Crystal record: Ni4Zn2Ga7 (C2/m)

The starting structure is that of Ni4Au2Si7 (C2/m), with Au replaced by Zn, and Si replaced by Ga.

VASP relaxed the atoms and the lattice in PBE, with PBE PAW potentials (Ni_pv, Zn, Ga_d), a 520 eV cutoff, Gaussian smearing of 0.1 eV and 7×7×4 k-points along the computed cell's own vectors. The spins are collinear and spin–orbit coupling is left out, so no moment has an orbital part. An atom's moment is the part within a sphere round it, so the atoms' moments needn't add up to the cell's.

Computing times, on virtual CPUs of a shared Intel Xeon server
Method | k-points | Work | Runs | Total CPU time
PBE (VASP) | 7×7×4 | 1 cell of 13 atoms, relaxed | 7 | 15 h
A total includes any relaxation, mostly from another method's geometry, and further runs for band edges, spin states, other properties or references, whose cells and meshes can differ.

The PBE formation energy is against the pure elements, each relaxed by the same method, and has no fitted corrections. In a test on known compounds, such values lay typically 0.05 eV per atom from measured enthalpies, and over 0.18 in one case of ten. It doesn't show whether the crystal is stable against other compounds.

The crystal is monoclinic (C2/m). Its 13-atom cell in JSON:
{"lattice_angstrom": [[6.635, -2.0018, -0.2209], [6.635, 2.0018, -0.2209], [-3.0839, 0.0, 7.8214]], "species": ["Ni", "Ni", "Ni", "Ni", "Zn", "Zn", "Ga", "Ga", "Ga", "Ga", "Ga", "Ga", "Ga"], "fractional": [[0.3313, 0.3313, 0.383], [0.6687, 0.6687, 0.617], [0.0015, 0.0015, 0.157], [0.9985, 0.9985, 0.843], [0.1768, 0.1768, 0.1049], [0.8232, 0.8232, 0.8951], [0.1639, 0.1639, 0.4366], [0.8361, 0.8361, 0.5634], [0.4944, 0.4944, 0.6612], [0.5056, 0.5056, 0.3388], [0.1611, 0.1611, 0.7757], [0.8389, 0.8389, 0.2243], [0.5, 0.5, 0.0]]}

Spin moments in μB, in the same order of atoms:
PBE: 0.00 0.00 0.00 0.00 0.00 0.00 0.00 0.00 0.00 0.00 0.00 0.00 0.00

Property | Method and value
Net spin moment of the 13-atom cell | PBE gives 0.00 μB
Formation energy | PBE gives −0.249 eV/atom
Volume | PBE gives 15.77 Å³ per atom

In PBE the state given has no atom with a moment of 0.1 μB or more, and no gap or one of under 0.1 eV. Its spins started with sizes of 1.5 μB on Ni. The crystal was first relaxed from a start with parallel spins, and two other patterns of signs were then tried at that geometry. Both ended with much the same moments as the first. An order that wasn't tried may lie lower. The relaxation kept the symmetry of the atoms and their starting spins. Any distortions of under 0.02 Å were then averaged out.